Relaxed structures: TaMoReS6

Sheets with different numbers of layers were taken from layered TaMoReS6, stacked as in the bulk. Each sheet stands free in vacuum, and its atoms and in-plane lattice relaxed.

TaMoReS6 (Cm), relaxed in rev-vdW-DF2 (VASP):
{"group": "Cm", "cell": {"a": 12.448, "b": 3.192, "c": 9.583, "beta": 121.29}, "sites": [["Mo", "2a", 0.0014, 0, 0.0023], ["Re", "2a", 0.1654, 0.5, 0.3323], ["S", "2a", 0.0603, 0.5, 0.8626], ["S", "2a", 0.1593, 0.5, 0.5792], ["S", "2a", 0.2234, 0, 0.1962], ["S", "2a", 0.3323, 0, 0.9219], ["S", "2a", 0.3888, 0.5, 0.5203], ["S", "2a", 0.4999, 0.5, 0.2515], ["Ta", "2a", 0.3333, 0, 0.6678]]}

TaMoReS6 (Cm), relaxed in r2SCAN+D3(BJ) (VASP):
{"group": "Cm", "cell": {"a": 12.469, "b": 3.192, "c": 9.592, "beta": 121.35}, "sites": [["Mo", "2a", 0.0014, 0, 0.0023], ["Re", "2a", 0.1653, 0.5, 0.3319], ["S", "2a", 0.0015, 0, 0.2514], ["S", "2a", 0.059, 0.5, 0.8629], ["S", "2a", 0.1607, 0.5, 0.5785], ["S", "2a", 0.222, 0, 0.1967], ["S", "2a", 0.3333, 0, 0.9214], ["S", "2a", 0.3873, 0.5, 0.5206], ["Ta", "2a", 0.3335, 0, 0.6683]]}

TaMoReS6 (Cm), relaxed in BEEF-vdW (VASP):
{"group": "Cm", "cell": {"a": 13.412, "b": 3.215, "c": 9.922, "beta": 123.71}, "sites": [["Mo", "2a", 0.0011, 0, 0.0024], ["Re", "2a", 0.1656, 0.5, 0.3322], ["S", "2a", 0.0091, 0, 0.2507], ["S", "2a", 0.0513, 0.5, 0.8643], ["S", "2a", 0.1683, 0.5, 0.5772], ["S", "2a", 0.2145, 0, 0.1977], ["S", "2a", 0.3404, 0, 0.9199], ["S", "2a", 0.3802, 0.5, 0.5217], ["Ta", "2a", 0.3336, 0, 0.668]]}

A sheet of TaMoReS6 (Cm), 1 layer, relaxed in HSE06+D3 (VASP):
9
Lattice="8.3602 0.0002 0 -0.5984 3.1058 0 0 0 16.1905" pbc="T T F"
S 7.196 1.387 6.521
S 4.123 2.405 6.515
S 1.805 0.348 6.569
Mo 0.023 0.004 8.091
Ta 5.389 1.038 8.091
Re 2.371 2.067 8.091
S 1.805 0.348 9.613
S 7.196 1.387 9.661
S 4.123 2.405 9.667

A sheet of TaMoReS6 (Cm), 1 layer, relaxed in rev-vdW-DF2 (VASP):
9
Lattice="8.4224 -0.0002 0 -0.603 3.1297 0 0 0 16.1905" pbc="T T F"
S 1.817 0.35 6.546
S 7.247 1.396 6.505
S 4.16 2.424 6.495
Mo 0.02 0.004 8.091
Ta 5.422 1.045 8.091
Re 2.396 2.085 8.091
S 1.817 0.35 9.637
S 7.247 1.396 9.678
S 4.16 2.424 9.688

A sheet of TaMoReS6 (Cm), 1 layer, relaxed in r2SCAN+D3(BJ) (VASP):
9
Lattice="8.4389 0.0003 0 -0.604 3.1349 0 0 0 16.1905" pbc="T T F"
S 7.26 1.399 6.517
S 4.167 2.428 6.512
S 1.823 0.351 6.562
Mo 0.02 0.004 8.091
Ta 5.438 1.048 8.091
Re 2.397 2.088 8.091
S 1.823 0.351 9.62
S 7.26 1.399 9.665
S 4.167 2.428 9.67

A sheet of TaMoReS6 (Cm), 1 layer, relaxed in BEEF-vdW (VASP):
9
Lattice="8.4847 -0.0004 0 -0.6076 3.1533 0 0 0 16.1905" pbc="T T F"
S 7.298 1.406 6.506
S 4.19 2.443 6.5
S 1.833 0.353 6.552
Mo 0.019 0.004 8.091
Ta 5.465 1.053 8.091
Re 2.413 2.1 8.091
S 1.833 0.353 9.631
S 7.298 1.406 9.676
S 4.19 2.443 9.683

A sheet of TaMoReS6 (Cm), 2 layers, relaxed in HSE06+D3 (VASP):
18
Lattice="8.3585 0.0003 0 -0.5983 3.1051 0 0 0 22.3426" pbc="T T F"
S 7.195 1.386 6.434
S 4.122 2.404 6.429
S 1.806 0.348 6.483
Mo 0.023 0.005 8.004
Ta 5.388 1.038 8.004
Re 2.371 2.067 8.006
S 1.805 0.348 9.526
S 7.195 1.386 9.572
S 4.125 2.405 9.579
S 3.51 0.676 12.76
S 0.596 1.725 12.807
S 5.98 2.762 12.76
Re 1.757 0.339 14.331
Mo 7.17 1.381 14.326
Ta 4.175 2.415 14.333
S 3.508 0.676 15.909
S 0.591 1.724 15.851
S 5.985 2.763 15.897

A sheet of TaMoReS6 (Cm), 2 layers, relaxed in rev-vdW-DF2 (VASP):
18
Lattice="8.4282 -0.0002 0 -0.6034 3.1319 0 0 0 22.3426" pbc="T T F"
S 1.818 0.35 6.536
S 7.251 1.397 6.49
S 4.159 2.425 6.482
Mo 0.017 0.003 8.077
Ta 5.424 1.045 8.077
Re 2.395 2.086 8.082
S 1.814 0.349 9.627
S 7.249 1.397 9.663
S 4.165 2.427 9.674
S 3.549 0.684 12.666
S 0.603 1.74 12.706
S 6.027 2.785 12.666
Re 1.781 0.343 14.258
Mo 7.229 1.393 14.25
Ta 4.206 2.434 14.261
S 0.596 1.739 15.799
S 6.036 2.787 15.839
S 3.545 0.683 15.857

A sheet of TaMoReS6 (Cm), 2 layers, relaxed in r2SCAN+D3(BJ) (VASP):
18
Lattice="8.4379 0.0005 0 -0.6039 3.1342 0 0 0 22.3426" pbc="T T F"
S 1.822 0.351 6.54
S 7.258 1.398 6.492
S 4.164 2.428 6.489
Mo 0.018 0.003 8.066
Ta 5.436 1.047 8.066
Re 2.396 2.087 8.07
S 1.819 0.35 9.598
S 7.258 1.398 9.638
S 4.168 2.428 9.644
S 3.551 0.684 12.696
S 0.604 1.742 12.735
S 6.033 2.788 12.692
Re 1.78 0.343 14.268
Mo 7.236 1.394 14.262
Ta 4.215 2.437 14.271
S 0.598 1.741 15.794
S 6.041 2.789 15.838
S 3.547 0.683 15.85
